Relaxed structures: RuCoNiSi6

Hydrostatic pressure was applied to RuCoNiSi6. The atoms and the lattice relaxed at each pressure.

RuCoNiSi6 (Imm2), unstable to distortion according to a learned potential, relaxed in r2SCAN (VASP):
{"group": "Imm2", "cell": {"a": 3.777, "b": 5.557, "c": 11.476}, "sites": [["Co", "2a", 0, 0, 0.33], ["Ni", "2a", 0, 0, 0.6696], ["Ru", "2a", 0, 0, 0.0007], ["Si", "4d", 0, 0.2271, 0.4975], ["Si", "4d", 0, 0.2555, 0.1721], ["Si", "4d", 0, 0.2614, 0.8302]]}

RuCoNiSi6 (Imm2), at 3 GPa, relaxed in r2SCAN (VASP):
{"group": "Imm2", "cell": {"a": 3.757, "b": 5.535, "c": 11.414}, "sites": [["Co", "2a", 0, 0, 0.3299], ["Ni", "2a", 0, 0, 0.6696], ["Ru", "2a", 0, 0, 0.0007], ["Si", "4d", 0, 0.2269, 0.4976], ["Si", "4d", 0, 0.2557, 0.1722], ["Si", "4d", 0, 0.2614, 0.8301]]}

RuCoNiSi6 (Imm2), at 3 GPa, relaxed in PBEsol (VASP):
{"group": "Imm2", "cell": {"a": 3.756, "b": 5.524, "c": 11.415}, "sites": [["Co", "2a", 0, 0, 0.33], ["Ni", "2a", 0, 0, 0.6696], ["Ru", "2a", 0, 0, 0.0007], ["Si", "4d", 0, 0.2277, 0.4977], ["Si", "4d", 0, 0.2551, 0.172], ["Si", "4d", 0, 0.2608, 0.8302]]}

RuCoNiSi6 (Imm2), at 6 GPa, relaxed in r2SCAN (VASP):
{"group": "Imm2", "cell": {"a": 3.738, "b": 5.513, "c": 11.351}, "sites": [["Co", "2a", 0, 0, 0.3299], ["Ni", "2a", 0, 0, 0.6697], ["Ru", "2a", 0, 0, 0.0007], ["Si", "4d", 0, 0.2269, 0.4977], ["Si", "4d", 0, 0.2561, 0.1722], ["Si", "4d", 0, 0.2615, 0.83]]}

RuCoNiSi6 (Imm2), at 6 GPa, relaxed in PBEsol (VASP):
{"group": "Imm2", "cell": {"a": 3.737, "b": 5.502, "c": 11.351}, "sites": [["Co", "2a", 0, 0, 0.3299], ["Ni", "2a", 0, 0, 0.6696], ["Ru", "2a", 0, 0, 0.0007], ["Si", "4d", 0, 0.2276, 0.4977], ["Si", "4d", 0, 0.2556, 0.172], ["Si", "4d", 0, 0.2609, 0.8301]]}

RuCoNiSi6 (Imm2), at 9 GPa, relaxed in r2SCAN (VASP):
{"group": "Imm2", "cell": {"a": 3.72, "b": 5.493, "c": 11.296}, "sites": [["Co", "2a", 0, 0, 0.3298], ["Ni", "2a", 0, 0, 0.6697], ["Ru", "2a", 0, 0, 0.0007], ["Si", "4d", 0, 0.2267, 0.4978], ["Si", "4d", 0, 0.2562, 0.1722], ["Si", "4d", 0, 0.2616, 0.8299]]}

RuCoNiSi6 (Imm2), at 9 GPa, relaxed in PBEsol (VASP):
{"group": "Imm2", "cell": {"a": 3.718, "b": 5.482, "c": 11.297}, "sites": [["Co", "2a", 0, 0, 0.3299], ["Ni", "2a", 0, 0, 0.6697], ["Ru", "2a", 0, 0, 0.0007], ["Si", "4d", 0, 0.2274, 0.4978], ["Si", "4d", 0, 0.2557, 0.172], ["Si", "4d", 0, 0.2608, 0.83]]}
